Relaxed structures: Ti2ZnGa

Biaxial strain was applied to Ti2ZnGa in the (001) plane. Positive strain is tensile. The atoms and the rest of the lattice relaxed, so that the only stress is the imposed one.

Ti2ZnGa (P4/mmm), relaxed in r2SCAN (VASP):
{"group": "P4/mmm", "cell": {"a": 4.003, "c": 3.827}, "sites": [["Ga", "1c", 0.5, 0.5, 0], ["Ti", "2e", 0, 0.5, 0.5], ["Zn", "1a", 0, 0, 0]]}

Ti2ZnGa (P4/mmm), relaxed in PBEsol (VASP):
{"group": "P4/mmm", "cell": {"a": 3.952, "c": 3.827}, "sites": [["Ga", "1c", 0.5, 0.5, 0], ["Ti", "2e", 0, 0.5, 0.5], ["Zn", "1a", 0, 0, 0]]}

Ti2ZnGa (P4/mmm), relaxed in rSCAN (VASP):
{"group": "P4/mmm", "cell": {"a": 3.983, "c": 3.85}, "sites": [["Ga", "1c", 0.5, 0.5, 0], ["Ti", "2e", 0, 0.5, 0.5], ["Zn", "1a", 0, 0, 0]]}

Ti2ZnGa (P4/mmm), relaxed in TM (VASP):
{"group": "P4/mmm", "cell": {"a": 3.971, "c": 3.819}, "sites": [["Ga", "1c", 0.5, 0.5, 0], ["Ti", "2e", 0, 0.5, 0.5], ["Zn", "1a", 0, 0, 0]]}

Ti2ZnGa (P4/mmm), relaxed in AM05 (SIESTA):
{"group": "P4/mmm", "cell": {"a": 3.948, "c": 3.843}, "sites": [["Ga", "1c", 0.5, 0.5, 0], ["Ti", "2e", 0, 0.5, 0.5], ["Zn", "1a", 0, 0, 0]]}

Ti2ZnGa (P4/mmm), +1.2% biaxial strain in the (001) plane, relaxed in r2SCAN (VASP):
{"group": "P4/mmm", "cell": {"a": 4.051, "c": 3.765}, "sites": [["Ga", "1c", 0.5, 0.5, 0], ["Ti", "2e", 0, 0.5, 0.5], ["Zn", "1a", 0, 0, 0]]}

Ti2ZnGa (P4/mmm), +1.2% biaxial strain in the (001) plane, relaxed in PBEsol (VASP):
{"group": "P4/mmm", "cell": {"a": 3.999, "c": 3.765}, "sites": [["Ga", "1c", 0.5, 0.5, 0], ["Ti", "2e", 0, 0.5, 0.5], ["Zn", "1a", 0, 0, 0]]}

Ti2ZnGa (P4/mmm), +1.2% biaxial strain in the (001) plane, relaxed in rSCAN (VASP):
{"group": "P4/mmm", "cell": {"a": 4.032, "c": 3.785}, "sites": [["Ga", "1c", 0.5, 0.5, 0], ["Ti", "2e", 0, 0.5, 0.5], ["Zn", "1a", 0, 0, 0]]}

Ti2ZnGa (P4/mmm), +1.2% biaxial strain in the (001) plane, relaxed in TM (VASP):
{"group": "P4/mmm", "cell": {"a": 4.02, "c": 3.763}, "sites": [["Ga", "1c", 0.5, 0.5, 0], ["Ti", "2e", 0, 0.5, 0.5], ["Zn", "1a", 0, 0, 0]]}

Ti2ZnGa (P4/mmm), +1.2% biaxial strain in the (001) plane, relaxed in AM05 (SIESTA):
{"group": "P4/mmm", "cell": {"a": 3.996, "c": 3.779}, "sites": [["Ga", "1c", 0.5, 0.5, 0], ["Ti", "2e", 0, 0.5, 0.5], ["Zn", "1a", 0, 0, 0]]}

Ti2ZnGa (P4/mmm), +2.4% biaxial strain in the (001) plane, relaxed in r2SCAN (VASP):
{"group": "P4/mmm", "cell": {"a": 4.099, "c": 3.707}, "sites": [["Ga", "1c", 0.5, 0.5, 0], ["Ti", "2e", 0, 0.5, 0.5], ["Zn", "1a", 0, 0, 0]]}

Ti2ZnGa (P4/mmm), +2.4% biaxial strain in the (001) plane, relaxed in PBEsol (VASP):
{"group": "P4/mmm", "cell": {"a": 4.047, "c": 3.704}, "sites": [["Ga", "1c", 0.5, 0.5, 0], ["Ti", "2e", 0, 0.5, 0.5], ["Zn", "1a", 0, 0, 0]]}

Ti2ZnGa (P4/mmm), +2.4% biaxial strain in the (001) plane, relaxed in rSCAN (VASP):
{"group": "P4/mmm", "cell": {"a": 4.08, "c": 3.722}, "sites": [["Ga", "1c", 0.5, 0.5, 0], ["Ti", "2e", 0, 0.5, 0.5], ["Zn", "1a", 0, 0, 0]]}

Ti2ZnGa (P4/mmm), +2.4% biaxial strain in the (001) plane, relaxed in TM (VASP):
{"group": "P4/mmm", "cell": {"a": 4.068, "c": 3.698}, "sites": [["Ga", "1c", 0.5, 0.5, 0], ["Ti", "2e", 0, 0.5, 0.5], ["Zn", "1a", 0, 0, 0]]}

Ti2ZnGa (P4/mmm), +2.4% biaxial strain in the (001) plane, relaxed in AM05 (SIESTA):
{"group": "P4/mmm", "cell": {"a": 4.043, "c": 3.72}, "sites": [["Ga", "1c", 0.5, 0.5, 0], ["Ti", "2e", 0, 0.5, 0.5], ["Zn", "1a", 0, 0, 0]]}

Ti2ZnGa (P4/mmm), +3.6% biaxial strain in the (001) plane, relaxed in r2SCAN (VASP):
{"group": "P4/mmm", "cell": {"a": 4.147, "c": 3.645}, "sites": [["Ga", "1c", 0.5, 0.5, 0], ["Ti", "2e", 0, 0.5, 0.5], ["Zn", "1a", 0, 0, 0]]}

Ti2ZnGa (P4/mmm), +3.6% biaxial strain in the (001) plane, relaxed in PBEsol (VASP):
{"group": "P4/mmm", "cell": {"a": 4.094, "c": 3.644}, "sites": [["Ga", "1c", 0.5, 0.5, 0], ["Ti", "2e", 0, 0.5, 0.5], ["Zn", "1a", 0, 0, 0]]}

Ti2ZnGa (P4/mmm), +3.6% biaxial strain in the (001) plane, relaxed in rSCAN (VASP):
{"group": "P4/mmm", "cell": {"a": 4.127, "c": 3.662}, "sites": [["Ga", "1c", 0.5, 0.5, 0], ["Ti", "2e", 0, 0.5, 0.5], ["Zn", "1a", 0, 0, 0]]}

Ti2ZnGa (P4/mmm), +3.6% biaxial strain in the (001) plane, relaxed in TM (VASP):
{"group": "P4/mmm", "cell": {"a": 4.115, "c": 3.639}, "sites": [["Ga", "1c", 0.5, 0.5, 0], ["Ti", "2e", 0, 0.5, 0.5], ["Zn", "1a", 0, 0, 0]]}

Ti2ZnGa (P4/mmm), +3.6% biaxial strain in the (001) plane, relaxed in AM05 (SIESTA):
{"group": "P4/mmm", "cell": {"a": 4.091, "c": 3.664}, "sites": [["Ga", "1c", 0.5, 0.5, 0], ["Ti", "2e", 0, 0.5, 0.5], ["Zn", "1a", 0, 0, 0]]}

Ti2ZnGa (P4/mmm), +3.6% biaxial strain in the (001) plane, other dimensions held, relaxed in r2SCAN (VASP):
{"group": "P4/mmm", "cell": {"a": 4.147, "c": 3.827}, "sites": [["Ga", "1c", 0.5, 0.5, 0], ["Ti", "2e", 0, 0.5, 0.5], ["Zn", "1a", 0, 0, 0]]}

Ti2ZnGa (P4/mmm), +3.6% biaxial strain in the (001) plane, other dimensions held, relaxed in PBEsol (VASP):
{"group": "P4/mmm", "cell": {"a": 4.094, "c": 3.827}, "sites": [["Ga", "1c", 0.5, 0.5, 0], ["Ti", "2e", 0, 0.5, 0.5], ["Zn", "1a", 0, 0, 0]]}

Ti2ZnGa (P4/mmm), +3.6% biaxial strain in the (001) plane, other dimensions held, relaxed in rSCAN (VASP):
{"group": "P4/mmm", "cell": {"a": 4.127, "c": 3.848}, "sites": [["Ga", "1c", 0.5, 0.5, 0], ["Ti", "2e", 0, 0.5, 0.5], ["Zn", "1a", 0, 0, 0]]}

Ti2ZnGa (P4/mmm), +3.6% biaxial strain in the (001) plane, other dimensions held, relaxed in TM (VASP):
{"group": "P4/mmm", "cell": {"a": 4.115, "c": 3.819}, "sites": [["Ga", "1c", 0.5, 0.5, 0], ["Ti", "2e", 0, 0.5, 0.5], ["Zn", "1a", 0, 0, 0]]}

Ti2ZnGa (P4/mmm), +3.6% biaxial strain in the (001) plane, other dimensions held, relaxed in AM05 (SIESTA):
{"group": "P4/mmm", "cell": {"a": 4.091, "c": 3.842}, "sites": [["Ga", "1c", 0.5, 0.5, 0], ["Ti", "2e", 0, 0.5, 0.5], ["Zn", "1a", 0, 0, 0]]}
